Orthorhombic Ba3Sn2O7 from first principles

The starting structure is a calculated one from the Alexandria database (agm005598501).

Method
Structure relaxed by HSE06 in the program VASP. Also run on that structure: mBEEF (VASP). Relaxed separately: r2SCAN (VASP) and the machine-learned potential MACE-MPA-0.

Computing times, on virtual CPUs of a shared Intel Xeon server
Method | k-points | One run
HSE06 (VASP) | 3×3×3 | 10 min on 16 CPUs
r2SCAN (VASP) | 7×6×6 | 3.8 min on 6 CPUs
mBJ (VASP) | 7×6×6 | 9 min on 2 CPUs
mBEEF (VASP) | 7×6×6 | 8.3 min on 4 CPUs
MACE-MPA-0 | n/a | under 1 s on 1 CPU
One run is the wall time to compute the 12-atom cell from scratch, at fixed geometry with those k-points, plus any analysis of its bands, orbitals and charges, which differs between methods. Semilocal runs correct the energies, forces and stresses of HSE06 (VASP) for a coarse k-mesh, and a single run's time leaves them out.

mBEEF is a meta-GGA that was fitted to molecules, solids and adsorption together. mBEEF typically makes a semiconductor's gap 0.5 eV too narrow. The HSE06 k-mesh is coarse, which can put its gap about 0.1 eV off.

Structure
The crystal is orthorhombic (Cmmm). Its primitive cell in POSCAR format:
Ba3Sn2O7
1.0
0 -4.0737 0
0 0 -4.1358
11.4424 0 -2.0679
O Sn Ba
7 2 3
Direct
0.5 0.5 0
0 0.5902 0.8196
0 0.4098 0.1804
0.5 0.91 0.1801
0.5 0.09 0.8199
0.5 0.6804 0.6392
0.5 0.3196 0.3608
0.5 0.5912 0.8176
0.5 0.4088 0.1824
0 0 0
0 0.8251 0.3498
0 0.1749 0.6502

Sn has 6 O at 2.04 to 2.09 Å.

Properties
Property | HSE06 | r2SCAN | MACE-MPA-0 | mBEEF
Band gap (eV) | 3.46 | 2.49 | n/a | 2.53
Formation energy (eV/atom) | −2.315 | −2.510 | −2.337 | n/a
Volume per atom (Å³) | 16.07 | 15.74 | 16.65 | n/a
Harmonic-mean electron mass (m_e) | n/a | 0.324 | n/a | 0.331
Harmonic-mean hole mass (m_e) | n/a | 1.29 | n/a | 1.53

In HSE06 the gap is indirect; the conduction edge is mainly Sn s and O s.

Experiment
A sample of this composition has been made, with a cell that fits I4/mmm (quoted by Li et al., 2015).

Stability
At 0 K, MACE-MPA-0 finds it unstable against strain.